Relaxed structures: PbCdSTe

In PbCdSTe, every Pb atom was replaced by Sn or Eu. Each began in the structure of PbCdSTe, and the atoms and the lattice relaxed within its symmetry.

SnCdSTe (R3m), held on the lattice of PbCdSTe, relaxed in PBE (doubtful):
{"group": "R3m", "cell": {"a": 4.271, "c": 21.023}, "sites": [["Cd", "3a", 0, 0, 0.2317], ["S", "3a", 0, 0, 0.5137], ["Sn", "3a", 0, 0, 0.7539], ["Te", "3a", 0, 0, 0.0008]]}
